Relaxed structures: Pb3Sn2S4Se

In Pb3Sn2S4Se, one Sn atom in 10 (next to 2 S and 4 Se) was replaced by Sb or Bi. All runs used one cell of 50 atoms, in which the atoms and the lattice relaxed.

Pb3Sn2S4Se (I4mm), relaxed in r2SCAN (our DFT code):
{"group": "I4mm", "cell": {"a": 4.207, "c": 30.206}, "sites": [["Pb", "2a", 0, 0, 0.2021], ["Pb", "2a", 0, 0, 0.4046], ["Pb", "2a", 0, 0, 0.6015], ["S", "2a", 0, 0, 0.0929], ["S", "2a", 0, 0, 0.5001], ["S", "2a", 0, 0, 0.6957], ["S", "2a", 0, 0, 0.8939], ["Se", "2a", 0, 0, 0.2995], ["Sn", "2a", 0, 0, 0.0046], ["Sn", "2a", 0, 0, 0.8051]]}

Pb3Sn2S4Se (I4mm), relaxed in r2SCAN+rVV10 (our DFT code):
{"group": "I4mm", "cell": {"a": 4.185, "c": 29.883}, "sites": [["Pb", "2a", 0, 0, 0.2012], ["Pb", "2a", 0, 0, 0.4041], ["Pb", "2a", 0, 0, 0.6014], ["S", "2a", 0, 0, 0.0934], ["S", "2a", 0, 0, 0.5006], ["S", "2a", 0, 0, 0.6971], ["S", "2a", 0, 0, 0.8947], ["Se", "2a", 0, 0, 0.2996], ["Sn", "2a", 0, 0, 0.0038], ["Sn", "2a", 0, 0, 0.8042]]}

Pb3Sn2S4Se (I4mm), relaxed in OFR2 (VASP):
{"group": "I4mm", "cell": {"a": 4.165, "c": 29.696}, "sites": [["Pb", "2a", 0, 0, 0.2006], ["Pb", "2a", 0, 0, 0.4037], ["Pb", "2a", 0, 0, 0.6012], ["S", "2a", 0, 0, 0.0941], ["S", "2a", 0, 0, 0.5007], ["S", "2a", 0, 0, 0.6979], ["S", "2a", 0, 0, 0.8955], ["Se", "2a", 0, 0, 0.2995], ["Sn", "2a", 0, 0, 0.0031], ["Sn", "2a", 0, 0, 0.8036]]}

Pb3Sn2S4Se (I4mm), relaxed in LDA (CP2K):
{"group": "I4mm", "cell": {"a": 4.105, "c": 29.103}, "sites": [["Pb", "2a", 0, 0, 0.1991], ["Pb", "2a", 0, 0, 0.4031], ["Pb", "2a", 0, 0, 0.6012], ["S", "2a", 0, 0, 0.0957], ["S", "2a", 0, 0, 0.5004], ["S", "2a", 0, 0, 0.6996], ["S", "2a", 0, 0, 0.898], ["Se", "2a", 0, 0, 0.2991], ["Sn", "2a", 0, 0, 0.0015], ["Sn", "2a", 0, 0, 0.8023]]}

Sb substituting for Sn (next to 2 S and 4 Se) in Pb3Sn2S4Se (I4mm), 1 in 10, relaxed in r2SCAN (our DFT code):
{"group": "I4", "cell": {"a": 9.405, "c": 30.151}, "sites": [["Pb", "2a", 0, 0, 0.1983], ["Pb", "2a", 0, 0, 0.3948], ["Pb", "2a", 0, 0, 0.5991], ["Pb", "8c", 0.0999, 0.6997, 0.6986], ["Pb", "8c", 0.1005, 0.7001, 0.0995], ["Pb", "8c", 0.1013, 0.6964, 0.8949], ["S", "2a", 0, 0, 0.1026], ["S", "2a", 0, 0, 0.299], ["S", "2a", 0, 0, 0.7083], ["S", "2a", 0, 0, 0.9109], ["S", "8c", 0.0993, 0.6999, 0.4061], ["S", "8c", 0.1002, 0.7002, 0.6036], ["S", "8c", 0.1004, 0.7006, 0.2065], ["S", "8c", 0.1016, 0.7012, 0.7994], ["Sb", "2a", 0, 0, 0.9948], ["Se", "2a", 0, 0, 0.5004], ["Se", "8c", 0.1017, 0.7068, 0.0003], ["Sn", "2a", 0, 0, 0.7958], ["Sn", "8c", 0.1005, 0.7004, 0.4951], ["Sn", "8c", 0.103, 0.7012, 0.295]]}

Sb substituting for Sn (next to 2 S and 4 Se) in Pb3Sn2S4Se (I4mm), 1 in 10, relaxed in r2SCAN+rVV10 (our DFT code):
{"group": "I4", "cell": {"a": 9.353, "c": 29.86}, "sites": [["Pb", "2a", 0, 0, 0.1987], ["Pb", "2a", 0, 0, 0.3953], ["Pb", "2a", 0, 0, 0.5998], ["Pb", "8c", 0.1002, 0.7, 0.1002], ["Pb", "8c", 0.1002, 0.6996, 0.6987], ["Pb", "8c", 0.101, 0.697, 0.8955], ["S", "2a", 0, 0, 0.1012], ["S", "2a", 0, 0, 0.2986], ["S", "2a", 0, 0, 0.7081], ["S", "2a", 0, 0, 0.9103], ["S", "8c", 0.0992, 0.6997, 0.4054], ["S", "8c", 0.0999, 0.7001, 0.2059], ["S", "8c", 0.1, 0.6996, 0.7989], ["S", "8c", 0.1, 0.7002, 0.602], ["Sb", "2a", 0, 0, 0.9958], ["Se", "2a", 0, 0, 0.5005], ["Se", "8c", 0.1016, 0.7059, 0.0003], ["Sn", "2a", 0, 0, 0.7964], ["Sn", "8c", 0.1, 0.7001, 0.4961], ["Sn", "8c", 0.1002, 0.7, 0.2959]]}

Sb substituting for Sn (next to 2 S and 4 Se) in Pb3Sn2S4Se (I4mm), 1 in 10, relaxed in OFR2 (VASP):
{"group": "I4", "cell": {"a": 9.309, "c": 29.657}, "sites": [["Pb", "2a", 0, 0, 0.0002], ["Pb", "2a", 0, 0, 0.5989], ["Pb", "2a", 0, 0, 0.7957], ["Pb", "8c", 0.1002, 0.6999, 0.5007], ["Pb", "8c", 0.1002, 0.6995, 0.0988], ["Pb", "8c", 0.1008, 0.6975, 0.2959], ["S", "2a", 0, 0, 0.1073], ["S", "2a", 0, 0, 0.3094], ["S", "2a", 0, 0, 0.5001], ["S", "2a", 0, 0, 0.6985], ["S", "8c", 0.0993, 0.6998, 0.8045], ["S", "8c", 0.1, 0.7001, 0.6054], ["S", "8c", 0.1, 0.7002, 0.0012], ["S", "8c", 0.1, 0.6999, 0.1989], ["Sb", "2a", 0, 0, 0.3966], ["Se", "2a", 0, 0, 0.9004], ["Se", "8c", 0.1014, 0.7056, 0.4003], ["Sn", "2a", 0, 0, 0.1968], ["Sn", "8c", 0.0999, 0.7, 0.8966], ["Sn", "8c", 0.1004, 0.6999, 0.6967]]}

Sb substituting for Sn (next to 2 S and 4 Se) in Pb3Sn2S4Se (I4mm), 1 in 10, relaxed in HSE06 (our DFT code):
{"group": "I4", "cell": {"a": 9.404, "c": 30.09}, "sites": [["Pb", "2a", 0, 0, 0.1986], ["Pb", "2a", 0, 0, 0.3951], ["Pb", "2a", 0, 0, 0.5988], ["Pb", "8c", 0.1001, 0.6995, 0.6987], ["Pb", "8c", 0.1005, 0.7004, 0.0993], ["Pb", "8c", 0.1013, 0.6961, 0.8953], ["S", "2a", 0, 0, 0.1027], ["S", "2a", 0, 0, 0.2992], ["S", "2a", 0, 0, 0.7081], ["S", "2a", 0, 0, 0.9109], ["S", "8c", 0.0993, 0.6997, 0.4058], ["S", "8c", 0.1001, 0.7002, 0.6037], ["S", "8c", 0.1003, 0.7005, 0.2063], ["S", "8c", 0.1012, 0.7009, 0.7996], ["Sb", "2a", 0, 0, 0.9947], ["Se", "2a", 0, 0, 0.5002], ["Se", "8c", 0.1013, 0.7089, 0.0001], ["Sn", "2a", 0, 0, 0.7956], ["Sn", "8c", 0.1002, 0.7002, 0.4951], ["Sn", "8c", 0.1025, 0.7009, 0.2951]]}

Sb substituting for Sn (next to 2 S and 4 Se) in Pb3Sn2S4Se (I4mm), 1 in 10, relaxed in LDA (CP2K):
{"group": "I4", "cell": {"a": 9.178, "c": 29.101}, "sites": [["Pb", "2a", 0, 0, 0.1992], ["Pb", "2a", 0, 0, 0.3964], ["Pb", "2a", 0, 0, 0.6015], ["Pb", "8c", 0.1002, 0.6997, 0.1019], ["Pb", "8c", 0.1003, 0.6994, 0.6989], ["Pb", "8c", 0.1005, 0.6983, 0.8964], ["S", "2a", 0, 0, 0.0987], ["S", "2a", 0, 0, 0.2988], ["S", "2a", 0, 0, 0.7057], ["S", "2a", 0, 0, 0.9061], ["S", "8c", 0.0997, 0.7001, 0.4022], ["S", "8c", 0.0999, 0.7002, 0.6002], ["S", "8c", 0.1001, 0.7002, 0.204], ["S", "8c", 0.1001, 0.7002, 0.7994], ["Sb", "2a", 0, 0, 0.9975], ["Se", "2a", 0, 0, 0.5008], ["Se", "8c", 0.1011, 0.7032, 0.0006], ["Sn", "2a", 0, 0, 0.7979], ["Sn", "8c", 0.1002, 0.7002, 0.4976], ["Sn", "8c", 0.1005, 0.6999, 0.2982]]}

Bi substituting for Sn (next to 2 S and 4 Se) in Pb3Sn2S4Se (I4mm), 1 in 10, relaxed in r2SCAN (our DFT code):
{"group": "I4", "cell": {"a": 9.417, "c": 30.138}, "sites": [["Bi", "2a", 0, 0, 0.9975], ["Pb", "2a", 0, 0, 0.199], ["Pb", "2a", 0, 0, 0.3946], ["Pb", "2a", 0, 0, 0.5992], ["Pb", "8c", 0.1002, 0.7002, 0.6988], ["Pb", "8c", 0.1002, 0.6986, 0.895], ["Pb", "8c", 0.1007, 0.6982, 0.0999], ["S", "2a", 0, 0, 0.0996], ["S", "2a", 0, 0, 0.2977], ["S", "2a", 0, 0, 0.7072], ["S", "2a", 0, 0, 0.9072], ["S", "8c", 0.1002, 0.7007, 0.2066], ["S", "8c", 0.1003, 0.7005, 0.6038], ["S", "8c", 0.1004, 0.7005, 0.7996], ["S", "8c", 0.1005, 0.7009, 0.406], ["Se", "2a", 0, 0, 0.4999], ["Se", "8c", 0.1019, 0.7025, 0.0009], ["Sn", "2a", 0, 0, 0.7956], ["Sn", "8c", 0.1013, 0.7, 0.2953], ["Sn", "8c", 0.1022, 0.7021, 0.4948]]}

Bi substituting for Sn (next to 2 S and 4 Se) in Pb3Sn2S4Se (I4mm), 1 in 10, relaxed in r2SCAN+rVV10 (our DFT code):
{"group": "I4", "cell": {"a": 9.365, "c": 29.85}, "sites": [["Bi", "2a", 0, 0, 0.9981], ["Pb", "2a", 0, 0, 0.1992], ["Pb", "2a", 0, 0, 0.3952], ["Pb", "2a", 0, 0, 0.5999], ["Pb", "8c", 0.1001, 0.6986, 0.8955], ["Pb", "8c", 0.1002, 0.7001, 0.6989], ["Pb", "8c", 0.1005, 0.698, 0.1007], ["S", "2a", 0, 0, 0.0986], ["S", "2a", 0, 0, 0.2975], ["S", "2a", 0, 0, 0.7066], ["S", "2a", 0, 0, 0.9061], ["S", "8c", 0.1001, 0.7005, 0.2061], ["S", "8c", 0.1001, 0.7002, 0.7991], ["S", "8c", 0.1002, 0.7003, 0.6022], ["S", "8c", 0.1004, 0.7007, 0.4053], ["Se", "2a", 0, 0, 0.4999], ["Se", "8c", 0.1017, 0.7016, 0.0007], ["Sn", "2a", 0, 0, 0.7963], ["Sn", "8c", 0.1009, 0.6997, 0.2962], ["Sn", "8c", 0.1018, 0.7018, 0.4958]]}

Bi substituting for Sn (next to 2 S and 4 Se) in Pb3Sn2S4Se (I4mm), 1 in 10, relaxed in OFR2 (VASP):
{"group": "I4", "cell": {"a": 9.322, "c": 29.656}, "sites": [["Bi", "2a", 0, 0, 0.9984], ["Pb", "2a", 0, 0, 0.1996], ["Pb", "2a", 0, 0, 0.3956], ["Pb", "2a", 0, 0, 0.6004], ["Pb", "8c", 0.1001, 0.6987, 0.8959], ["Pb", "8c", 0.1003, 0.7, 0.6991], ["Pb", "8c", 0.1005, 0.698, 0.1011], ["S", "2a", 0, 0, 0.0983], ["S", "2a", 0, 0, 0.2977], ["S", "2a", 0, 0, 0.7061], ["S", "2a", 0, 0, 0.9055], ["S", "8c", 0.1001, 0.7002, 0.7991], ["S", "8c", 0.1001, 0.7003, 0.2055], ["S", "8c", 0.1002, 0.7003, 0.6014], ["S", "8c", 0.1003, 0.7005, 0.4044], ["Se", "2a", 0, 0, 0.5], ["Se", "8c", 0.1016, 0.7012, 0.0007], ["Sn", "2a", 0, 0, 0.7968], ["Sn", "8c", 0.101, 0.6995, 0.2969], ["Sn", "8c", 0.1017, 0.7016, 0.4964]]}

Bi substituting for Sn (next to 2 S and 4 Se) in Pb3Sn2S4Se (I4mm), 1 in 10, relaxed in HSE06 (our DFT code):
{"group": "I4", "cell": {"a": 9.415, "c": 30.068}, "sites": [["Bi", "2a", 0, 0, 0.9972], ["Pb", "2a", 0, 0, 0.1993], ["Pb", "2a", 0, 0, 0.3952], ["Pb", "2a", 0, 0, 0.5992], ["Pb", "8c", 0.1002, 0.7001, 0.6989], ["Pb", "8c", 0.1004, 0.6984, 0.8953], ["Pb", "8c", 0.1008, 0.6986, 0.0998], ["S", "2a", 0, 0, 0.0996], ["S", "2a", 0, 0, 0.2979], ["S", "2a", 0, 0, 0.707], ["S", "2a", 0, 0, 0.9072], ["S", "8c", 0.1003, 0.7005, 0.6038], ["S", "8c", 0.1003, 0.7008, 0.2064], ["S", "8c", 0.1005, 0.7008, 0.4057], ["S", "8c", 0.1008, 0.701, 0.7997], ["Se", "2a", 0, 0, 0.4998], ["Se", "8c", 0.1016, 0.704, 0.0007], ["Sn", "2a", 0, 0, 0.7957], ["Sn", "8c", 0.1021, 0.702, 0.4948], ["Sn", "8c", 0.1023, 0.7003, 0.2954]]}

Bi substituting for Sn (next to 2 S and 4 Se) in Pb3Sn2S4Se (I4mm), 1 in 10, relaxed in LDA (CP2K):
{"group": "I4", "cell": {"a": 9.188, "c": 29.125}, "sites": [["Bi", "2a", 0, 0, 0.3983], ["Pb", "2a", 0, 0, 0.0015], ["Pb", "2a", 0, 0, 0.5998], ["Pb", "2a", 0, 0, 0.7963], ["Pb", "8c", 0.1002, 0.6987, 0.2962], ["Pb", "8c", 0.1003, 0.6985, 0.502], ["Pb", "8c", 0.1004, 0.6999, 0.0989], ["S", "2a", 0, 0, 0.1049], ["S", "2a", 0, 0, 0.3027], ["S", "2a", 0, 0, 0.4991], ["S", "2a", 0, 0, 0.6987], ["S", "8c", 0.1001, 0.7002, 0.6043], ["S", "8c", 0.1002, 0.7003, 0.0006], ["S", "8c", 0.1003, 0.7, 0.1995], ["S", "8c", 0.1003, 0.7004, 0.8024], ["Se", "2a", 0, 0, 0.9006], ["Se", "8c", 0.1015, 0.6986, 0.4009], ["Sn", "2a", 0, 0, 0.1977], ["Sn", "8c", 0.1007, 0.6995, 0.6981], ["Sn", "8c", 0.102, 0.7016, 0.8971]]}
